Relaxed structures: GaVC2

A uniaxial stress strained GaVC2 along [0001]. Positive strain is tensile. The atoms and the rest of the lattice relaxed, so that the only stress is the imposed one.

GaVC2 (P3m1), -0.75% uniaxial strain along [0001], relaxed in PBE (VASP):
{"group": "P3m1", "cell": {"a": 3.309, "c": 15.414}, "sites": [["C", "1a", 0, 0, 0.3798], ["C", "1a", 0, 0, 0.867], ["C", "1b", "1/3", "2/3", 0.0438], ["C", "1b", "1/3", "2/3", 0.7147], ["C", "1c", "2/3", "1/3", 0.1989], ["C", "1c", "2/3", "1/3", 0.5351], ["Ga", "1a", 0, 0, 0.0028], ["Ga", "1c", "2/3", "1/3", 0.3372], ["Ga", "1c", "2/3", "1/3", 0.6721], ["V", "1a", 0, 0, 0.4985], ["V", "1b", "1/3", "2/3", 0.1629], ["V", "1b", "1/3", "2/3", 0.8335]]}

GaVC2 (P3m1), -1.5% uniaxial strain along [0001], relaxed in PBE (VASP):
{"group": "P3m1", "cell": {"a": 3.315, "c": 15.297}, "sites": [["C", "1a", 0, 0, 0.3795], ["C", "1a", 0, 0, 0.8667], ["C", "1b", "1/3", "2/3", 0.0433], ["C", "1b", "1/3", "2/3", 0.7146], ["C", "1c", "2/3", "1/3", 0.1985], ["C", "1c", "2/3", "1/3", 0.5349], ["Ga", "1a", 0, 0, 0.0029], ["Ga", "1c", "2/3", "1/3", 0.3374], ["Ga", "1c", "2/3", "1/3", 0.6725], ["V", "1a", 0, 0, 0.4988], ["V", "1b", "1/3", "2/3", 0.1631], ["V", "1b", "1/3", "2/3", 0.8341]]}

GaVC2 (P3m1), -2.25% uniaxial strain along [0001], relaxed in PBE (VASP):
{"group": "P3m1", "cell": {"a": 3.32, "c": 15.181}, "sites": [["C", "1a", 0, 0, 0.3791], ["C", "1a", 0, 0, 0.8664], ["C", "1b", "1/3", "2/3", 0.0427], ["C", "1b", "1/3", "2/3", 0.7144], ["C", "1c", "2/3", "1/3", 0.1981], ["C", "1c", "2/3", "1/3", 0.5347], ["Ga", "1a", 0, 0, 0.0031], ["Ga", "1c", "2/3", "1/3", 0.3376], ["Ga", "1c", "2/3", "1/3", 0.6729], ["V", "1a", 0, 0, 0.4992], ["V", "1b", "1/3", "2/3", 0.1633], ["V", "1b", "1/3", "2/3", 0.8347]]}

GaVC2 (P3m1), -2.25% uniaxial strain along [0001], other dimensions held, relaxed in PBE (VASP):
{"group": "P3m1", "cell": {"a": 3.303, "c": 15.181}, "sites": [["C", "1a", 0, 0, 0.3791], ["C", "1a", 0, 0, 0.8666], ["C", "1b", "1/3", "2/3", 0.0428], ["C", "1b", "1/3", "2/3", 0.7144], ["C", "1c", "2/3", "1/3", 0.1984], ["C", "1c", "2/3", "1/3", 0.535], ["Ga", "1a", 0, 0, 0.003], ["Ga", "1c", "2/3", "1/3", 0.3374], ["Ga", "1c", "2/3", "1/3", 0.6727], ["V", "1a", 0, 0, 0.4991], ["V", "1b", "1/3", "2/3", 0.1632], ["V", "1b", "1/3", "2/3", 0.8345]]}
